Tetragonal Pd6AuLi from first principles

Pd6AuLi was modelled from Pd6AuCu (P4/mmm) by replacing Cu by Li.

Structure relaxed by r2SCAN in a DFT program. Relaxed separately: the hybrid HISS+SOC, PBEsol and the machine-learned potential PET-MAD-S 1.6.

Computing times, on virtual CPUs of a shared Intel Xeon server
Method | k-points | One run
r2SCAN | 10×10×5 | 2 min on 1 CPU
PBEsol | 10×10×5 | 2.1 min on 1 CPU
r2SCAN+SOC | 10×10×5 | 3.2 min on 2 CPUs
HISS+SOC | 8×8×4 | 4.9 min on 16 CPUs
PET-MAD-S 1.6 | n/a | under 1 s on 1 CPU
PBEsol+DMFT (w2dynamics) | 10×10×6 | not given
One run is the wall time to compute the 8-atom cell from scratch, at fixed geometry with those k-points, plus any analysis of its bands, orbitals and charges, which differs between methods. DMFT's k-points and times are for primitive cells, which can have fewer atoms, and one run covers its bands and all the iterations of its loop.

HISS+SOC tends to make a metal's bands too wide and its moments too large, so a GGA is often nearer to measurement. HISS is a doubly range-separated hybrid on PBE, with exact exchange only at middle range. The density of states is a broadened average over interpolated bands, and can be 20% or more from the value at the Fermi level itself.

Tetragonal, P4/mmm (No. 123), with a = 3.911 Å, c = 7.791 Å
Li 1c (1/2, 1/2, 0)
Pd 1a (0, 0, 0), 1b (0, 0, 1/2), 4i (0, 1/2, 0.241)
Au 1d (1/2, 1/2, 1/2)

Property | r2SCAN | HISS+SOC | PBEsol | PET-MAD-S 1.6
Formation energy (eV/atom) | −0.158 | n/a | −0.138 | −0.152
Volume per atom (Å³) | 14.89 | 14.92 | 14.52 | 14.95
Bulk modulus (GPa) | 154 | n/a | 168 | 140
Density of states at E_F (states/eV per atom) | 0.96 | 0.66 | 1.01 | n/a
Shear modulus (GPa) | 45 | n/a | 53 | 39
Debye temperature from elasticity (K) | 267 | n/a | 288 | 250

It has no band gap in r2SCAN, and the states at the Fermi level are mainly Pd d. It has none in HISS+SOC either. Dynamical mean-field theory (PBEsol+DMFT in w2dynamics; U = 5.1 eV and J = 0.7 eV on Pd d) describes the paramagnet at 600 K. Such results depend on U and J. The paramagnet is a Fermi liquid. It has a mass enhancement of 1.2 and no large unscreened d moment.

At 0 K, PET-MAD-S 1.6 finds no imaginary vibration in a supercell of 32 atoms.